Computed properties of SrCu2AlF8 (P-1)

SrCu2AlF8 was modelled from SrAg2AlF8 (P-1) by replacing Ag by Cu.

VASP relaxed the cell in PBEsol, with PBE PAW potentials (F, Al, Cu, Sr_sv), a 520 eV cutoff, Gaussian smearing of 0.1 eV.

Computing times, on virtual CPUs of a shared Intel Xeon server
Method | k-points | One run
PBEsol (VASP) | 7×6×5 | 3.7 min on 12 CPUs
One run is the wall time to compute the 12-atom cell from scratch, at fixed geometry with those k-points, plus any analysis of its bands, orbitals and charges, which differs between methods.

PBEsol often misses the gap of magnetic compounds like this one. The density of states is a broadened average over interpolated bands, and can be 20% or more from the value at the Fermi level itself. The spins were started parallel, and another order may lie lower.

The crystal is triclinic (P-1). Its primitive cell in POSCAR format:
SrCu2AlF8
1.0
4.6802 0.3111 -0.1389
0.0779 4.9591 -0.2671
-0.2903 -0.6888 6.831
F Al Sr Cu
8 1 1 2
Direct
0.1681 0.7883 0.2913
0.8319 0.2117 0.7087
0.1849 0.8036 0.682
0.8151 0.1964 0.318
0.2818 0.2325 0.5264
0.7182 0.7675 0.4736
0.3823 0.2907 0.0349
0.6177 0.7093 0.9651
0 0 0.5
0 0 0
0.4661 0.4752 0.7369
0.5339 0.5248 0.2631

Formation energy (eV/atom): PBEsol gives −2.669
Spin moment per atom (μB): PBEsol gives 0.08
Volume per atom (Å³): PBEsol gives 13.11
Density of states within 0.4 eV of E_F (states/eV per atom): PBEsol gives 0.23

It has no band gap in PBEsol, and the states at the Fermi level are mainly Cu d. PBEsol+DMFT in the program w2dynamics has no result, as its self-consistent loop didn't settle.

The machine-learned potential SevenNet-0 relaxes the crystal into a higher symmetry, or very nearly so.